Relaxed structures: Na2ZnGeO4

One point defect at a time was put into Na2ZnGeO4: Zn-on-Na antisite (site 1 of 2); Na vacancy (site 2 of 2); O interstitial. The perfect cell has 32 atoms. Its lattice was held, and the atoms relaxed.

Na2ZnGeO4 (Pc), relaxed in r2SCAN:
{"group": "Pc", "cell": {"a": 5.32, "b": 5.578, "c": 8.897, "beta": 126.62}, "sites": [["Ge", "2a", 0.2341, 0.3156, 0.7475], ["Na", "2a", 0.0013, 0.1792, 0.0003], ["Na", "2a", 0.7486, 0.32, 0.245], ["O", "2a", 0.1685, 0.2058, 0.5417], ["O", "2a", 0.3437, 0.3799, 0.2734], ["O", "2a", 0.5229, 0.1541, 0.9501], ["O", "2a", 0.8797, 0.294, 0.7218], ["Zn", "2a", 0.4858, 0.1864, 0.4948]]}

A neutral Zn-on-Na antisite (site 1 of 2) in Na2ZnGeO4 (Pc), 32-atom cell, relaxed in r2SCAN:
32
Lattice="-5.3198 5.5776 -0.0019 5.3198 5.5776 0.0019 5.3096 0 -7.1384" pbc="T T T"
Na 5.322 1.022 -7.117
O 5.916 4.641 -6.814
O 5.998 10.049 -6.85
O 3.46 9.527 -5.576
O 3.484 3.905 -5.54
Na 2.627 1.771 -5.394
Na 2.725 7.364 -5.391
O 5.552 7.587 -5.39
Ge 5.209 9.377 -5.432
Ge 5.233 3.851 -5.338
O 5.768 2.169 -5.18
O 0.37 4.641 -3.947
O 5.689 4.732 -3.884
Na 2.651 4.582 -3.565
Zn -0.018 6.585 -3.624
Zn 5.245 6.625 -3.596
Na 2.661 10.165 -3.575
O 3.367 1.166 -3.308
O 3.289 6.74 -3.25
O 0.889 1.621 -1.976
Ge 2.645 1.772 -1.826
Na -0.008 3.781 -1.822
O 0.779 7.082 -1.811
Ge 2.573 7.324 -1.751
Na 0.04 9.363 -1.801
O 3.037 3.479 -1.613
O 2.96 9.041 -1.621
O -2.06 6.431 -0.391
O 3.101 6.451 -0.32
Zn -2.693 4.536 -0.019
Zn 2.6 4.569 -0.05
Zn -0.046 6.533 -0.023

A neutral Zn-on-Na antisite (site 1 of 2) in Na2ZnGeO4 (Pc), 32-atom cell, relaxed in PBEsol:
32
Lattice="-5.3389 5.5863 -0.0018 5.3389 5.5863 0.0018 5.3289 0 -7.143" pbc="T T T"
Na 5.338 1.025 -7.12
O 6.03 10.07 -6.863
O 5.944 4.654 -6.824
O 3.471 9.543 -5.582
O 3.494 3.916 -5.541
Na 2.627 1.778 -5.4
Na 2.733 7.377 -5.395
O 5.573 7.592 -5.396
Ge 5.23 9.395 -5.44
Ge 5.252 3.864 -5.338
O 5.792 2.172 -5.178
O 0.371 4.659 -3.947
O 5.713 4.747 -3.876
Na 2.653 4.594 -3.566
Zn -0.024 6.601 -3.626
Zn 5.264 6.638 -3.599
Na 2.667 10.18 -3.578
O 3.382 1.167 -3.32
O 3.309 6.75 -3.256
O 0.891 1.624 -1.981
Ge 2.658 1.771 -1.828
Na -0.014 3.785 -1.826
O 0.776 7.085 -1.812
Na 0.033 9.371 -1.8
Ge 2.582 7.33 -1.749
O 3.05 3.488 -1.613
O 2.975 9.055 -1.62
O -2.058 6.43 -0.387
O 3.114 6.451 -0.311
Zn -2.7 4.537 -0.018
Zn 2.607 4.573 -0.05
Zn -0.047 6.539 -0.025

A neutral Na vacancy (site 2 of 2) in Na2ZnGeO4 (Pc), 32-atom cell, spin-polarized, relaxed in r2SCAN:
31
Lattice="-5.3198 5.5776 -0.0019 5.3198 5.5776 0.0019 5.3096 0 -7.1384" pbc="T T T"
Na 5.244 1.021 -7.06
Na 5.406 6.573 -7.109
O 6.008 4.393 -6.853
O 5.987 10 -6.836
O 3.551 4.042 -5.572
O 3.471 9.547 -5.579
Ge 5.271 3.815 -5.356
Na 2.759 7.344 -5.392
Ge 5.219 9.408 -5.376
O 5.775 2.14 -5.162
O 5.486 7.687 -5.174
O 0.351 4.735 -3.933
O 5.72 4.714 -3.907
Na 2.634 4.487 -3.608
Zn -0.071 6.648 -3.636
Zn 5.283 6.604 -3.595
Na 2.66 10.255 -3.62
O 3.331 6.671 -3.292
O 3.375 1.175 -3.183
O 0.825 1.609 -1.951
O 0.83 7.225 -2.002
Ge 2.579 7.334 -1.854
Na 0.006 3.786 -1.83
Na 0.007 9.381 -1.814
Ge 2.569 1.743 -1.742
O 3.025 9.033 -1.658
O 2.986 3.46 -1.588
O 3.076 6.388 -0.46
O -2.253 6.405 -0.33
Zn -2.704 4.484 -0.038
Zn 2.606 4.579 -0.035

A neutral Na vacancy (site 2 of 2) in Na2ZnGeO4 (Pc), 32-atom cell, spin-polarized, relaxed in PBEsol:
31
Lattice="-5.3389 5.5863 -0.0018 5.3389 5.5863 0.0018 5.3289 0 -7.143" pbc="T T T"
Na 5.256 1.023 -7.064
Na 5.424 6.581 -7.112
O 6.034 4.402 -6.863
O 6.018 10.02 -6.845
O 3.557 4.065 -5.568
O 3.485 9.558 -5.585
Ge 5.286 3.833 -5.36
Na 2.754 7.36 -5.4
Ge 5.242 9.427 -5.378
O 5.788 2.146 -5.162
O 5.522 7.699 -5.174
O 5.74 4.733 -3.901
O 0.353 4.754 -3.928
Na 2.638 4.502 -3.604
Zn 5.302 6.623 -3.596
Zn -0.075 6.666 -3.636
Na 2.661 10.265 -3.627
O 3.35 6.69 -3.307
O 3.392 1.158 -3.192
O 0.828 1.61 -1.954
O 0.831 7.236 -2.006
Ge 2.591 7.34 -1.854
Na -0.002 3.788 -1.831
Na 0.001 9.393 -1.813
Ge 2.584 1.738 -1.747
O 3.038 9.048 -1.653
O 3.007 3.461 -1.593
O 3.09 6.383 -0.461
O -2.259 6.404 -0.325
Zn -2.712 4.486 -0.035
Zn 2.616 4.574 -0.038

A neutral O interstitial in Na2ZnGeO4 (Pc), 32-atom cell, relaxed in r2SCAN:
33
Lattice="-5.3198 5.5776 -0.0019 5.3198 5.5776 0.0019 5.3096 0 -7.1384" pbc="T T T"
Zn 2.587 4.755 -7.122
Na 5.195 6.527 -7.119
O 5.984 10.047 -6.939
O 6.045 4.458 -6.83
O 3.511 3.967 -5.627
O 3.518 9.566 -5.573
Na 2.663 1.845 -5.496
Ge 5.266 9.41 -5.467
Ge 5.251 3.845 -5.399
Na 2.635 7.476 -5.345
O 5.684 7.707 -5.275
O 5.669 2.144 -5.196
O 0.464 4.736 -4.069
O 5.684 4.755 -3.958
Na 2.694 4.523 -3.685
Zn -0.13 6.564 -3.713
Zn 5.288 6.659 -3.661
Na 2.652 10.282 -3.634
O 3.294 1.277 -3.331
O 3.345 6.627 -3.349
O 0.821 1.756 -2.069
O 0.763 6.681 -2.001
O 2.233 8.825 -1.995
Na 0.296 4.019 -1.9
Ge 2.467 7.047 -1.914
Na 0.005 9.339 -1.891
Ge 2.558 1.866 -1.846
O 3.009 3.568 -1.681
O -1.891 3.999 -1.58
O 3.117 6.469 -0.406
O -2.37 6.664 -0.317
Na 0.052 1.095 -0.074
Zn 2.654 4.566 -0.039

A neutral O interstitial in Na2ZnGeO4 (Pc), 32-atom cell, relaxed in PBEsol:
33
Lattice="-5.3389 5.5863 -0.0018 5.3389 5.5863 0.0018 5.3289 0 -7.143" pbc="T T T"
Zn 2.6 4.772 -7.112
Na 5.22 6.545 -7.123
O 6.019 10.066 -6.946
O 6.067 4.467 -6.846
O 3.524 3.979 -5.622
O 3.527 9.578 -5.586
Na 2.669 1.858 -5.506
Ge 5.284 9.429 -5.472
Ge 5.275 3.859 -5.4
Na 2.64 7.492 -5.34
O 5.713 7.719 -5.273
O 5.694 2.148 -5.199
O 0.45 4.752 -4.062
O 5.724 4.773 -3.957
Na 2.681 4.522 -3.686
Zn -0.13 6.587 -3.714
Zn 5.314 6.671 -3.663
Na 2.668 10.307 -3.648
O 3.373 6.618 -3.359
O 3.312 1.283 -3.342
O 0.825 1.755 -2.067
O 0.769 6.677 -2.006
O 2.239 8.827 -2.016
Na 0.258 4.01 -1.9
Ge 2.483 7.041 -1.919
Na 0.008 9.363 -1.893
Ge 2.574 1.864 -1.845
O 3.032 3.574 -1.683
O -1.938 4.015 -1.574
O 3.132 6.466 -0.399
O -2.367 6.676 -0.305
Na 0.048 1.092 -0.071
Zn 2.657 4.564 -0.044
